PaAsTe (P4/nmm)

PaAsTe was derived from NpAsTe (P4/nmm) by replacing Np by Pa.

How was it computed?
The geometry is from PBEsol (our DFT code, 420 eV cutoff) under symmetry constraints. Single-point runs followed with the hybrid HSE06 (our DFT code) and PBEsol+SOC (VASP). Values from the machine-learned potential SevenNet-l3i5 follow a separate relaxation.

Computing times, on virtual CPUs of a shared AMD EPYC server
Method | k-points | One run
PBEsol (our DFT code) | 10×10×5 | 58 s on 1 CPU
PBEsol+SOC (VASP) | 10×10×5 | not given
r2SCAN (VASP) | 10×10×5 | not given
r2SCAN-L (VASP) | 10×10×5 | not given
HSE06 (our DFT code) | 8×8×4 | 1.7 min on 16 CPUs
SevenNet-l3i5 | n/a | under 1 s on 1 CPU
One run is the wall time to compute the 6-atom cell from scratch, at fixed geometry with those k-points, plus any analysis of its bands, orbitals and charges, which differs between methods.

PBEsol: Without a Hubbard U, the 5f levels lie too near the Fermi level, and PBEsol's volumes for magnetic 5f compounds are typically 4 to 5% below the measured ones. HSE06: A partly filled 5f shell can settle in one of several states, which need not be the lowest, nor the same in every cell. PBEsol+SOC: Without a Hubbard U, the 5f levels lie too near the Fermi level. HSE06 tends to make a metal's bands too wide and its moments too large, so a GGA is often nearer to measurement. The density of states is a broadened average over interpolated bands, and can be 20% or more from the value at the Fermi level itself.

Where are the atoms?
Tetragonal, P4/nmm (No. 129, origin choice 1), with a = 4.165 Å, c = 8.418 Å
As 2a (0, 0, 0)
Te 2c (0, 1/2, 0.369)
Pa 2c (1/2, 0, 0.242)

What does the calculation predict?
Property | Method and value
Formation energy (eV/atom) | PBEsol gives −0.865, SevenNet-l3i5 gives −0.970
Volume per atom (Å³) | PBEsol gives 24.34, SevenNet-l3i5 gives 25.62
Bulk modulus (GPa) | PBEsol gives 91, SevenNet-l3i5 gives 70
Density of states at E_F (states/eV per atom) | PBEsol gives 1.44, HSE06 gives 0.69, PBEsol+SOC gives 1.68
Shear modulus (GPa) | PBEsol gives 41, SevenNet-l3i5 gives 29
Debye temperature from elasticity (K) | PBEsol gives 234, SevenNet-l3i5 gives 198

It has no band gap in PBEsol, and the states at the Fermi level are mainly Pa f. It has none in HSE06 either.

What is known of its stability?
At 0 K, PBEsol finds no imaginary vibration at the zone centre.